Relaxed structures: AgSbS2

Films of AgSbS2 with (100) faces were cut to different thicknesses. Each has the bulk's composition, and bare surfaces. Indices refer to the conventional cell of the ordered crystal (Pnma). The in-plane lattice was held at the bulk's, and all atoms relaxed.

AgSbS2 (Pnma), relaxed in HSE06:
{"group": "Pnma", "cell": {"a": 6.312, "b": 3.887, "c": 15.695}, "sites": [["Ag", "4c", 0.2252, 0.25, 0.8242], ["S", "4c", 0.1331, 0.25, 0.4195], ["S", "4c", 0.1817, 0.75, 0.1658], ["Sb", "4c", 0.2474, 0.75, 0.5613]]}

The (100) surface of AgSbS2 (Pnma), 6.2 Å film, relaxed in HSE06:
16
Lattice="3.8874 0 0 0 15.6999 0 0 0 17.5172" pbc="T T F"
S 0.972 0.988 6.355
S 2.916 5.065 6.661
Sb 0.972 6.636 7.247
S 0.972 13.435 7.221
Sb 2.916 15.298 7.449
Ag 0.972 10.962 7.514
Ag 2.916 2.804 7.787
S 2.916 9.304 7.881
S 0.972 6.396 9.637
Ag 0.972 12.896 9.73
Ag 2.916 4.738 10.003
Sb 0.972 0.402 10.068
S 2.916 2.265 10.296
Sb 2.916 9.064 10.27
S 0.972 10.635 10.856
S 2.916 14.712 11.162

The (100) surface of AgSbS2 (Pnma), 6.2 Å film, relaxed in PBEsol:
16
Lattice="3.8521 0 0 0 15.2443 0 0 0 17.5172" pbc="T T F"
S 0.963 1.177 6.479
S 2.889 4.917 6.706
Sb 0.963 6.543 7.24
S 0.963 13.001 7.197
Sb 2.889 14.884 7.499
Ag 0.963 10.609 7.616
Ag 2.889 2.7 7.827
S 2.889 8.97 7.848
S 0.963 6.274 9.669
Ag 0.963 12.544 9.69
Ag 2.889 4.635 9.901
Sb 0.963 0.361 10.018
S 2.889 2.244 10.32
Sb 2.889 8.702 10.277
S 0.963 10.328 10.811
S 2.889 14.068 11.038

The (100) surface of AgSbS2 (Pnma), 6.2 Å film, relaxed in r2SCAN:
16
Lattice="3.8872 0 0 0 15.6493 0 0 0 17.5172" pbc="T T F"
S 0.972 1.12 6.396
S 2.915 4.981 6.651
S 0.972 13.412 7.142
Sb 0.972 6.565 7.251
Sb 2.915 15.295 7.434
Ag 0.972 10.974 7.515
Ag 2.915 2.778 7.866
S 2.915 9.328 7.873
S 0.972 6.322 9.644
Ag 0.972 12.871 9.651
Ag 2.915 4.675 10.002
Sb 0.972 0.354 10.083
Sb 2.915 9.084 10.266
S 2.915 2.237 10.376
S 0.972 10.669 10.866
S 2.915 14.529 11.121

The (100) surface of AgSbS2 (Pnma), 9.3 Å film, relaxed in HSE06:
24
Lattice="3.8874 0 0 0 15.6999 0 0 0 20.6052" pbc="T T F"
S 2.916 5.074 6.461
S 0.972 0.865 6.584
Sb 0.972 6.629 7.011
Ag 2.916 2.756 7.409
S 0.972 13.383 7.42
Ag 0.972 10.923 7.612
S 2.916 9.206 7.741
Sb 2.916 15.192 7.72
S 0.972 6.455 9.428
S 2.916 2.546 9.951
Ag 0.972 12.925 9.974
Sb 2.916 8.75 10.097
Sb 0.972 0.9 10.509
Ag 2.916 5.075 10.631
S 0.972 10.396 10.654
S 2.916 14.305 11.177
S 0.972 1.356 12.864
Sb 0.972 7.342 12.885
Ag 2.916 3.073 12.993
S 2.916 5.533 13.185
Ag 0.972 10.606 13.197
Sb 2.916 14.479 13.595
S 2.916 8.715 14.022
S 0.972 12.924 14.144

The (100) surface of AgSbS2 (Pnma), 9.3 Å film, relaxed in PBEsol:
24
Lattice="3.8521 0 0 0 15.2443 0 0 0 20.6052" pbc="T T F"
S 2.889 4.913 6.481
S 0.963 0.971 6.589
Sb 0.963 6.489 7.068
S 0.963 12.95 7.406
Ag 2.889 2.677 7.461
Ag 0.963 10.557 7.744
Sb 2.889 14.795 7.729
S 2.889 8.893 7.791
S 0.963 6.24 9.524
S 2.889 2.51 9.931
Ag 0.963 12.549 9.899
Sb 2.889 8.413 10.189
Sb 0.963 0.79 10.417
Ag 2.889 4.927 10.706
S 0.963 10.132 10.674
S 2.889 13.862 11.082
S 0.963 1.271 12.814
Ag 2.889 2.935 12.862
Sb 0.963 7.173 12.876
Ag 0.963 10.299 13.145
S 2.889 5.328 13.199
Sb 2.889 14.112 13.537
S 2.889 8.593 14.016
S 0.963 12.535 14.124

The (100) surface of AgSbS2 (Pnma), 9.3 Å film, relaxed in r2SCAN:
24
Lattice="3.8872 0 0 0 15.6493 0 0 0 20.6052" pbc="T T F"
S 2.915 5.004 6.43
S 0.972 0.938 6.565
Sb 0.972 6.567 7.005
S 0.972 13.337 7.373
Ag 2.915 2.743 7.455
Ag 0.972 10.906 7.629
S 2.915 9.195 7.714
Sb 2.915 15.169 7.682
S 0.972 6.379 9.433
Ag 0.972 12.882 9.916
S 2.915 2.563 9.969
Sb 2.915 8.715 10.072
Sb 0.972 0.891 10.533
S 0.972 10.388 10.636
Ag 2.915 5.057 10.689
S 2.915 14.204 11.172
S 0.972 1.371 12.891
Sb 0.972 7.344 12.923
Ag 2.915 3.082 12.977
Ag 0.972 10.568 13.15
S 2.915 5.512 13.232
Sb 2.915 14.392 13.6
S 2.915 8.762 14.04
S 0.972 12.829 14.175

The (100) surface of AgSbS2 (Pnma), 12.4 Å film, relaxed in HSE06:
32
Lattice="3.8874 0 0 0 15.6999 0 0 0 23.6933" pbc="T T F"
S 0.972 1.019 6.467
S 2.916 5.268 6.472
Sb 0.972 6.83 7.011
S 0.972 13.522 7.295
Ag 2.916 2.915 7.362
Ag 0.972 11.068 7.567
Sb 2.916 15.332 7.593
S 2.916 9.373 7.776
S 0.972 6.634 9.425
S 2.916 2.668 9.907
Ag 0.972 12.995 9.863
Sb 2.916 8.918 10.135
Sb 0.972 1.019 10.328
Ag 2.916 5.207 10.405
S 0.972 10.543 10.72
S 2.916 14.446 10.961
S 0.972 1.254 12.732
S 2.916 5.157 12.973
Ag 0.972 10.493 13.288
Sb 2.916 14.681 13.365
Sb 0.972 6.782 13.558
Ag 2.916 2.705 13.83
S 0.972 13.032 13.786
S 2.916 9.066 14.268
S 0.972 6.326 15.917
Sb 0.972 0.368 16.101
Ag 2.916 4.632 16.126
Ag 0.972 12.785 16.331
S 2.916 2.178 16.398
Sb 2.916 8.869 16.682
S 0.972 10.432 17.221
S 2.916 14.681 17.226

The (100) surface of AgSbS2 (Pnma), 12.4 Å film, relaxed in PBEsol:
32
Lattice="3.8521 0 0 0 15.2443 0 0 0 23.6933" pbc="T T F"
S 0.963 1.112 6.523
S 2.889 5.106 6.53
Sb 0.963 6.701 7.071
Ag 2.889 2.825 7.434
S 0.963 13.08 7.363
Ag 0.963 10.696 7.742
Sb 2.889 14.927 7.659
S 2.889 9.052 7.867
S 0.963 6.441 9.526
S 2.889 2.63 9.914
Ag 0.963 12.633 9.872
Sb 0.963 0.934 10.299
Sb 2.889 8.572 10.268
Ag 2.889 5.062 10.434
S 0.963 10.268 10.77
S 2.889 14.014 10.948
S 0.963 1.23 12.745
S 2.889 4.977 12.923
Ag 0.963 10.182 13.259
Sb 0.963 6.672 13.425
Sb 2.889 14.311 13.395
Ag 2.889 2.611 13.821
S 0.963 12.614 13.78
S 2.889 8.803 14.167
S 0.963 6.193 15.827
Sb 0.963 0.317 16.034
Ag 2.889 4.548 15.952
S 2.889 2.164 16.331
Ag 0.963 12.419 16.259
Sb 2.889 8.543 16.623
S 0.963 10.138 17.163
S 2.889 14.132 17.17

The (100) surface of AgSbS2 (Pnma), 12.4 Å film, relaxed in r2SCAN:
32
Lattice="3.8872 0 0 0 15.6493 0 0 0 23.6933" pbc="T T F"
S 0.972 1.091 6.44
S 2.915 5.228 6.466
Sb 0.972 6.806 7.008
S 0.972 13.477 7.264
Ag 2.915 2.903 7.388
Ag 0.972 11.054 7.619
Sb 2.915 15.312 7.553
S 2.915 9.366 7.797
S 0.972 6.597 9.436
Ag 0.972 12.947 9.827
S 2.915 2.688 9.915
Sb 2.915 8.886 10.164
Sb 0.972 1.02 10.337
Ag 2.915 5.193 10.395
S 0.972 10.535 10.747
S 2.915 14.37 10.942
S 0.972 1.279 12.751
S 2.915 5.114 12.947
Ag 0.972 10.456 13.298
Sb 2.915 14.63 13.356
Sb 0.972 6.763 13.53
S 0.972 12.961 13.778
Ag 2.915 2.703 13.866
S 2.915 9.052 14.257
S 0.972 6.283 15.896
Sb 0.972 0.338 16.141
Ag 2.915 4.595 16.074
Ag 0.972 12.746 16.305
S 2.915 2.173 16.43
Sb 2.915 8.843 16.685
S 0.972 10.421 17.227
S 2.915 14.559 17.254

The (100) surface of AgSbS2 (Pnma), 15.4 Å film, relaxed in HSE06:
40
Lattice="3.8874 0 0 0 15.6999 0 0 0 26.7814" pbc="T T F"
S 2.916 5.144 6.412
S 0.972 0.943 6.499
Sb 0.972 6.716 6.929
S 0.972 13.437 7.287
Ag 2.916 2.845 7.424
Ag 0.972 10.976 7.503
Sb 2.916 15.246 7.602
S 2.916 9.271 7.686
S 0.972 6.533 9.341
Ag 0.972 12.924 9.842
S 2.916 2.533 9.95
Sb 2.916 8.824 10.045
Ag 2.916 5.108 10.318
Sb 0.972 0.87 10.356
S 0.972 10.45 10.619
S 2.916 14.325 11.018
S 0.972 1.139 12.757
S 2.916 5.113 12.889
Ag 0.972 10.515 13.182
Sb 0.972 6.743 13.357
Sb 2.916 14.593 13.425
Ag 2.916 2.665 13.6
S 0.972 12.963 13.893
S 2.916 8.989 14.024
S 0.972 6.475 15.764
S 2.916 2.6 16.163
Sb 2.916 8.719 16.425
Ag 0.972 12.958 16.463
Sb 0.972 0.974 16.736
S 0.972 10.383 16.832
Ag 2.916 5.074 16.939
S 2.916 14.383 17.44
S 0.972 1.421 19.096
Sb 0.972 7.396 19.179
Ag 2.916 3.126 19.278
Ag 0.972 10.695 19.358
S 2.916 5.587 19.494
Sb 2.916 14.566 19.853
S 2.916 8.793 20.282
S 0.972 12.994 20.369

The (100) surface of AgSbS2 (Pnma), 15.4 Å film, relaxed in PBEsol:
40
Lattice="3.8521 0 0 0 15.2443 0 0 0 26.7814" pbc="T T F"
S 2.889 5.007 6.492
S 0.963 1.159 6.776
Sb 0.963 6.635 6.982
S 0.963 13.066 7.419
Ag 0.963 10.66 7.713
Ag 2.889 2.958 7.802
S 2.889 8.997 7.803
Sb 2.889 14.913 7.786
S 0.963 6.351 9.419
Ag 0.963 12.54 9.896
S 2.889 2.41 10.19
Ag 2.889 4.915 10.231
Sb 2.889 8.483 10.199
Sb 0.963 0.671 10.43
S 0.963 10.161 10.729
S 2.889 13.814 11.128
S 2.889 4.867 12.755
S 0.963 1.006 12.877
Sb 0.963 6.54 13.2
Ag 0.963 10.16 13.222
Ag 2.889 2.538 13.56
Sb 2.889 14.162 13.582
S 2.889 8.628 13.905
S 0.963 12.49 14.026
S 0.963 6.191 15.654
S 2.889 2.538 16.052
Sb 2.889 8.294 16.351
Sb 0.963 0.86 16.583
S 0.963 10.032 16.591
Ag 0.963 12.537 16.55
Ag 2.889 4.918 16.885
S 2.889 13.973 17.362
S 0.963 1.375 18.978
Sb 0.963 7.291 18.995
Ag 0.963 10.58 18.979
Ag 2.889 3.038 19.069
S 2.889 5.444 19.362
Sb 2.889 14.257 19.8
S 2.889 8.781 20.005
S 0.963 12.629 20.29

The (100) surface of AgSbS2 (Pnma), 15.4 Å film, relaxed in r2SCAN:
40
Lattice="3.8872 0 0 0 15.6493 0 0 0 26.7814" pbc="T T F"
S 2.915 5.095 6.369
S 0.972 1.088 6.601
Sb 0.972 6.695 6.884
S 0.972 13.441 7.288
Ag 0.972 11.002 7.551
Sb 2.915 15.279 7.633
Ag 2.915 2.985 7.657
S 2.915 9.293 7.686
S 0.972 6.477 9.301
Ag 0.972 12.866 9.814
Sb 2.915 8.794 10.045
S 2.915 2.478 10.099
Ag 2.915 5.043 10.213
Sb 0.972 0.77 10.433
S 0.972 10.429 10.647
S 2.915 14.195 11.084
S 0.972 1.073 12.847
S 2.915 5.03 12.795
Ag 0.972 10.467 13.197
Sb 0.972 6.675 13.271
Sb 2.915 14.499 13.51
Ag 2.915 2.642 13.584
S 2.915 8.897 13.934
S 0.972 12.855 13.986
S 0.972 6.37 15.698
S 2.915 2.604 16.134
Sb 2.915 8.595 16.349
Ag 0.972 12.868 16.568
Sb 0.972 0.969 16.736
S 0.972 10.303 16.682
Ag 2.915 5.041 16.968
S 2.915 14.302 17.481
S 0.972 1.468 19.096
Sb 0.972 7.455 19.148
Ag 0.972 10.809 19.124
Ag 2.915 3.177 19.23
S 2.915 5.616 19.493
Sb 2.915 14.519 19.897
S 2.915 8.913 20.181
S 0.972 12.919 20.413
